Relaxed structures: CoPd9Cu2

One point defect at a time was put into CoPd9Cu2: Pd-on-Cu antisite; H interstitial. The perfect cell has 48 atoms. Its lattice was held, and the atoms relaxed.

CoPd9Cu2 (P4/mmm), spin-polarized, not the ground state, relaxed in r2SCAN:
{"group": "P4/mmm", "cell": {"a": 3.845, "c": 11.519}, "sites": [["Co", "1a", 0, 0, 0], ["Cu", "2g", 0, 0, 0.3338], ["Pd", "1c", 0.5, 0.5, 0], ["Pd", "2e", 0, 0.5, 0.5], ["Pd", "2h", 0.5, 0.5, 0.3333], ["Pd", "4i", 0, 0.5, 0.1661]]}

CoPd9Cu2 (P4/mmm), spin-polarized, not the ground state, relaxed in PBEsol:
{"group": "P4/mmm", "cell": {"a": 3.807, "c": 11.416}, "sites": [["Co", "1a", 0, 0, 0], ["Cu", "2g", 0, 0, 0.3334], ["Pd", "1c", 0.5, 0.5, 0], ["Pd", "2e", 0, 0.5, 0.5], ["Pd", "2h", 0.5, 0.5, 0.3326], ["Pd", "4i", 0, 0.5, 0.1649]]}

CoPd9Cu2 (P4/mmm), spin-polarized, not the ground state, relaxed in r2SCAN+rVV10:
{"group": "P4/mmm", "cell": {"a": 3.82, "c": 11.511}, "sites": [["Co", "1a", 0, 0, 0], ["Cu", "2g", 0, 0, 0.3345], ["Pd", "1c", 0.5, 0.5, 0], ["Pd", "2e", 0, 0.5, 0.5], ["Pd", "2h", 0.5, 0.5, 0.3332], ["Pd", "4i", 0, 0.5, 0.1665]]}

A neutral Pd-on-Cu antisite in CoPd9Cu2 (P4/mmm), 48-atom cell, spin-polarized, not the ground state, relaxed in r2SCAN:
{"group": "I4mm", "cell": {"a": 7.69, "c": 23.038}, "sites": [["Co", "2a", 0, 0, 0.4994], ["Co", "2a", 0, 0, 0.9999], ["Co", "4b", 0, 0.5, 0.4996], ["Cu", "2a", 0, 0, 0.3327], ["Cu", "2a", 0, 0, 0.6673], ["Cu", "2a", 0, 0, 0.8334], ["Cu", "4b", 0, 0.5, 0.1671], ["Cu", "4b", 0, 0.5, 0.3335], ["Pd", "2a", 0, 0, 0.1671], ["Pd", "8c", 0.2477, 0.2477, 0.6666], ["Pd", "8c", 0.2489, 0.2489, 0.4997], ["Pd", "8c", 0.2493, 0.2493, 0.8337], ["Pd", "8d", 0, 0.2491, 0.7504], ["Pd", "8d", 0, 0.2494, 0.5829], ["Pd", "8d", 0, 0.2499, 0.9171], ["Pd", "8d", 0, 0.2503, 0.4166], ["Pd", "8d", 0, 0.2527, 0.082], ["Pd", "8d", 0, 0.2532, 0.2511]]}

A neutral Pd-on-Cu antisite in CoPd9Cu2 (P4/mmm), 48-atom cell, spin-polarized, not the ground state, relaxed in PBEsol:
{"group": "I4mm", "cell": {"a": 7.614, "c": 22.832}, "sites": [["Co", "2a", 0, 0, 0.4995], ["Co", "2a", 0, 0, 0.9998], ["Co", "4b", 0, 0.5, 0.4997], ["Cu", "2a", 0, 0, 0.3334], ["Cu", "2a", 0, 0, 0.6667], ["Cu", "2a", 0, 0, 0.8338], ["Cu", "4b", 0, 0.5, 0.1667], ["Cu", "4b", 0, 0.5, 0.3338], ["Pd", "2a", 0, 0, 0.1664], ["Pd", "8c", 0.2475, 0.2475, 0.6663], ["Pd", "8c", 0.2497, 0.2497, 0.834], ["Pd", "8c", 0.2498, 0.2498, 0.4997], ["Pd", "8d", 0, 0.2491, 0.7504], ["Pd", "8d", 0, 0.2491, 0.582], ["Pd", "8d", 0, 0.2499, 0.9176], ["Pd", "8d", 0, 0.25, 0.4175], ["Pd", "8d", 0, 0.2525, 0.0816], ["Pd", "8d", 0, 0.2525, 0.2509]]}

A neutral H interstitial in CoPd9Cu2 (P4/mmm), 48-atom cell, spin-polarized, not the ground state, relaxed in r2SCAN:
{"group": "I4/mmm", "cell": {"a": 7.69, "c": 23.038}, "sites": [["Co", "8f", 0.25, 0.25, 0.25], ["Cu", "16m", 0.2491, 0.2491, 0.0831], ["H", "2b", 0, 0, 0.5], ["Pd", "4d", 0, 0.5, 0.25], ["Pd", "4e", 0, 0, 0.0836], ["Pd", "4e", 0, 0, 0.2498], ["Pd", "4e", 0, 0, 0.4154], ["Pd", "8g", 0, 0.5, 0.0839], ["Pd", "8i", 0, 0.2495, 0], ["Pd", "8j", 0, 0.253, 0.5], ["Pd", "16n", 0, 0.25, 0.167], ["Pd", "16n", 0, 0.2502, 0.3327]]}

A neutral H interstitial in CoPd9Cu2 (P4/mmm), 48-atom cell, spin-polarized, not the ground state, relaxed in PBEsol:
{"group": "I4/mmm", "cell": {"a": 7.614, "c": 22.832}, "sites": [["Co", "8f", 0.25, 0.25, 0.25], ["Cu", "16m", 0.2492, 0.2492, 0.0837], ["H", "2b", 0, 0, 0.5], ["Pd", "4d", 0, 0.5, 0.25], ["Pd", "4e", 0, 0, 0.0839], ["Pd", "4e", 0, 0, 0.2499], ["Pd", "4e", 0, 0, 0.4151], ["Pd", "8g", 0, 0.5, 0.0842], ["Pd", "8i", 0, 0.2493, 0], ["Pd", "8j", 0, 0.2535, 0.5], ["Pd", "16n", 0, 0.2499, 0.1678], ["Pd", "16n", 0, 0.2502, 0.332]]}

A neutral H interstitial in CoPd9Cu2 (P4/mmm), 48-atom cell, spin-polarized, not the ground state, relaxed in r2SCAN+rVV10:
{"group": "I4/mmm", "cell": {"a": 7.641, "c": 23.021}, "sites": [["Co", "8f", 0.25, 0.25, 0.25], ["Cu", "16m", 0.2492, 0.2492, 0.0831], ["H", "2b", 0, 0, 0.5], ["Pd", "4d", 0, 0.5, 0.25], ["Pd", "4e", 0, 0, 0.0835], ["Pd", "4e", 0, 0, 0.2498], ["Pd", "4e", 0, 0, 0.4154], ["Pd", "8g", 0, 0.5, 0.0839], ["Pd", "8i", 0, 0.2495, 0], ["Pd", "8j", 0, 0.2532, 0.5], ["Pd", "16n", 0, 0.25, 0.1669], ["Pd", "16n", 0, 0.2502, 0.3327]]}
